Computed properties of Mg4Te3S (Pm-3m)

This crystal was derived from HgTe (F-43m) by replacing Hg by Mg, then relaxing it anew from the rocksalt structure, then replacing 25% of the Te by S in an ordered pattern.

How was it computed?
VASP relaxed the cell in PBEsol, with PBE PAW potentials (Mg, S, Te), a 370 eV cutoff, Gaussian smearing of 0.02 eV. That geometry also served for the hybrid HSE06@PBE (GPAW). A copy was also relaxed with the machine-learned potential PET-OMAD-S.

Computing times, on virtual CPUs of a shared server
Method | k-points | One run
PBEsol (VASP) | 4×4×4 | not given
HSE06@PBE (GPAW) | 2×2×2 | 42 s on 2 CPUs
PET-OMAD-S | n/a | under 1 s on 1 CPU
One run is the wall time to compute the 8-atom cell from scratch, at fixed geometry with those k-points, plus any analysis of its bands, orbitals and charges, which differs between methods.

A machine-learned potential finds that this structure, once disturbed, distorts and gains at least 26 meV per atom. Spin-orbit coupling is left out of the properties listed below, though the crystal holds Te. The formation energy's elemental references include the S8 molecule.

Where are the atoms?
The crystal is cubic (Pm-3m). Its primitive cell in POSCAR format:
Mg4Te3S
1.0
0 -5.7581 0
0 0 5.7581
-5.7581 0 0
S Te Mg
1 3 4
Direct
0.5 0.5 0.5
0.5 0 0
0 0.5 0
0 0 0.5
0 0 0
0 0.5 0.5
0.5 0 0.5
0.5 0.5 0

What is known of its stability?
At 0 K, PBEsol finds it unstable, with imaginary vibration at the zone centre (down to 134i cm⁻¹).

What does the calculation predict?
Property | PBEsol | HSE06@PBE | PET-OMAD-S
Band gap (eV) | 0.46 | 1.16 | n/a
Formation energy (eV/atom) | −0.895 | n/a | −0.906
Volume per atom (Å³) | 23.86 | n/a | 23.81
Bulk modulus (GPa) | 55 | n/a | 59
Harmonic-mean electron mass (m_e) | 0.229 | n/a | n/a

In PBEsol the gap is direct in this ordered cell; the valence edge is mainly Te p and S p; the conduction edge is mainly Mg s.